K3LuV2O8 (P-3m1)

The starting structure is Crystallography Open Database 4331329. With the Lu_3 pseudopotential, Lu's bonds to O and F come out up to about 1% shorter than in all-electron runs with the same functional, and volumes up to 4% smaller.

VASP relaxed the atoms and the lattice in PBE+U, with PBE PAW potentials (O, K_sv, V_pv, Lu_3), a 520 eV cutoff, Gaussian smearing of 0.05 eV, U = 3.25 eV on V d and 5×5×3 k-points along the computed cell's own vectors. r2SCAN was run once at that geometry, with no U, from the same starting spins. The spins are collinear and spin–orbit coupling is left out, so no moment has an orbital part. An atom's moment is the part within a sphere round it, so the atoms' moments needn't add up to the cell's.

Computing times, on virtual CPUs of a shared server
Method | k-points | Work | Runs | Total CPU time
PBE+U (VASP) | 5×5×3 | 1 cell of 14 atoms, relaxed | 5 | 2.5 h
r2SCAN (VASP) | 5×5×3 | 1 cell of 14 atoms, fixed geometry | 1 | 16 min
A total includes any relaxation, mostly from another method's geometry, and further runs for band edges, spin states, other properties or references, whose cells and meshes can differ.

The PBE+U formation energy is against the pure elements, each relaxed by the same method but with no U on V. It includes the fitted corrections of Wang et al. (2021) that the Materials Project uses: −0.687 eV for each O and −1.700 eV for each V. In a test on known compounds, such values lay typically 0.05 eV per atom from measured enthalpies, and over 0.18 in one case of ten. It doesn't show whether the crystal is stable against other compounds.

The crystal is trigonal (P-3m1). Its 14-atom cell in fractional coordinates:
a, b, c = 5.944, 5.944, 7.647 Å; α, β, γ = 90°, 90°, 120°
O 0.6667 0.3333 0.0288
O 0.3333 0.6667 0.9712
O 0.3446 0.1723 0.329
O 0.8277 0.1723 0.329
O 0.8277 0.6554 0.329
O 0.1723 0.3446 0.671
O 0.1723 0.8277 0.671
O 0.6554 0.8277 0.671
K 0 0 0
K 0.6667 0.3333 0.6901
K 0.3333 0.6667 0.3099
V 0.6667 0.3333 0.2485
V 0.3333 0.6667 0.7515
Lu 0 0 0.5

Spin moments in μB, in the same order of atoms:
PBE+U: 0.00 0.00 0.00 0.00 0.00 0.00 0.00 0.00 0.00 0.00 0.00 0.00 0.00 0.00
r2SCAN: 0.00 0.00 0.00 0.00 0.00 0.00 0.00 0.00 0.00 0.00 0.00 0.00 0.00 0.00

Net spin moment of the 14-atom cell: PBE+U gives 0.00 μB, r2SCAN gives 0.00 μB
Formation energy: PBE+U gives −2.754 eV/atom
Volume: PBE+U gives 16.71 Å³ per atom

In PBE+U the state given has no atom with a moment of 0.1 μB or more, and a gap at the computed k-points. Its spins started with sizes of 3 μB on V. The crystal was first relaxed from a start with parallel spins, and two other patterns of signs were then tried at that geometry. Both ended with much the same moments as the first. An order that wasn't tried may lie lower. The relaxation kept the symmetry of the atoms and their starting spins. Any distortions of under 0.02 Å were then averaged out.

The measured lattice constant a is 5.855 Å at 293 K (Kimani et al., 2012), while PBE+U gives 5.944 Å. The measured lattice constant c is 7.578 Å at 293 K (Kimani et al., 2012), while PBE+U gives 7.647 Å.